Orthorhombic Cd4ZnTe5 from first principles

The starting structure is that of CdTe (F-43m), with 1/5 of the Cd replaced by Zn in one ordered arrangement.

PBE: plane-wave DFT (our DFT code), gave the structure
HSE06@PBE: hybrid DFT (GPAW), at the PBE geometry
PET-MAD-S 1.6: machine-learned potential, relaxed for itself

Computing times, on virtual CPUs of a shared Intel Xeon (Granite Rapids) server
Method | k-points | One run
PBE (our DFT code) | 6×6×6 | 2.2 min on 4 CPUs
r2SCAN (our DFT code) | 6×6×6 | 4.1 min on 2 CPUs
HSE06@PBE (GPAW) | 3×3×3 | not given
HSE06 (our DFT code) | 3×3×3 | 3.4 min on 4 CPUs
PET-MAD-S 1.6 | n/a | under 1 s on 1 CPU
One run is the wall time to compute the 10-atom cell from scratch, at fixed geometry with those k-points, plus any analysis of its bands, orbitals and charges, which differs between methods.

Spin-orbit coupling is left out of the properties listed below, though the crystal holds Te.

data_Cd4ZnTe5
_symmetry_space_group_name_H-M 'Imm2'
_symmetry_Int_Tables_number 44
_cell_length_a 4.611
_cell_length_b 23.101
_cell_length_c 6.533
_cell_angle_alpha 90
_cell_angle_beta 90
_cell_angle_gamma 90
loop_
_atom_site_label
_atom_site_fract_x
_atom_site_fract_y
_atom_site_fract_z
Zn1 0.5 0 0.4973
Cd1 0 0.3025 0.0014
Cd2 0 0.0962 0.9985
Te1 0 0.1997 0.7577
Te2 0 0.4056 0.758
Te3 0 0 0.7216

At 0 K, PBE finds no imaginary vibration at the zone centre.

Property | Method and value
Band gap (eV) | PBE gives 0.63, HSE06@PBE gives 1.32
Formation energy (eV/atom) | PBE gives −0.457, PET-MAD-S 1.6 gives −0.580
Volume per atom (Å³) | PBE gives 34.79, PET-MAD-S 1.6 gives 33.75
Bulk modulus (GPa) | PBE gives 36, PET-MAD-S 1.6 gives 39
Harmonic-mean electron mass (m_e) | PBE gives 0.057
Harmonic-mean hole mass (m_e) | PBE gives 0.14

In PBE the gap is direct; the valence edge is mainly Te p; the conduction edge is mainly Cd s and Te s.

The measured band gap is 1.572 eV at 300 K (quoted by Su, 2020; on samples of about this composition whose sites are disordered), while HSE06@PBE gives 1.32 eV.